Co4NiPd3Si4 (I-42m)

This crystal was derived from PtNiSi (P4/nmm) by replacing 75% of the Ni by Pd in an ordered pattern, then replacing Pt by Co.

We optimised the atoms and lattice with plane-wave PBEsol, keeping the symmetry. For comparison we relaxed it with the hybrid HSE12, the machine-learned potential PET-OMat-S and r2SCAN.

Computing times, on virtual CPUs of a shared AMD EPYC server
Method | k-points | One run
PBEsol | 7×7×7 | 2.2 min on 1 CPU
r2SCAN | 7×7×7 | 2.3 min on 1 CPU
HSE12 | 7×7×7 | 2.6 min on 16 CPUs
PET-OMat-S | n/a | under 1 s on 1 CPU
One run is the wall time to compute the 12-atom cell from scratch, at fixed geometry with those k-points, plus any analysis of its bands, orbitals and charges, which differs between methods.

A machine-learned potential finds that this structure, once disturbed, distorts and gains at least 113 meV per atom. HSE12 tends to make a metal's bands too wide and its moments too large, so a GGA is often nearer to measurement. HSE12 is a refit of the screened hybrid HSE06, with more exact exchange. The density of states is a broadened average over interpolated bands, and can be 20% or more from the value at the Fermi level itself. The spins were started parallel, and another order may lie lower.

{"space_group": "I-42m (No. 121)", "abc_angstrom": [5.041, 5.041, 11.879], "angles": [90, 90, 90], "sites": [["Si", "8i", 0.2471, 0.2471, 0.3623], ["Pd", "4c", 0, 0.5, 0], ["Pd", "2a", 0, 0, 0], ["Ni", "2b", 0, 0, 0.5], ["Co", "8i", 0.2842, 0.2842, 0.1809]]}

Property | Method and value
Formation energy (eV/atom) | PBEsol gives −0.289, PET-OMat-S gives −0.237
Spin moment per atom (μB) | PBEsol gives 0.14, HSE12 gives 0.49, r2SCAN gives 0.40
Volume per atom (Å³) | PBEsol gives 12.58, PET-OMat-S gives 13.08
Density of states within 0.4 eV of E_F (states/eV per atom) | PBEsol gives 1.01, HSE12 gives 0.19, r2SCAN gives 0.53
Highest phonon at Γ (cm⁻¹) | PBEsol gives 444, PET-OMat-S gives 439

It has no band gap in PBEsol, and the states at the Fermi level are mainly Co d. It has none in HSE12 either. The hybrid HSE06 in a DFT program has no result, as its electronic state failed the program's own checks.

At 0 K, PBEsol finds a vibration that is very soft or unstable.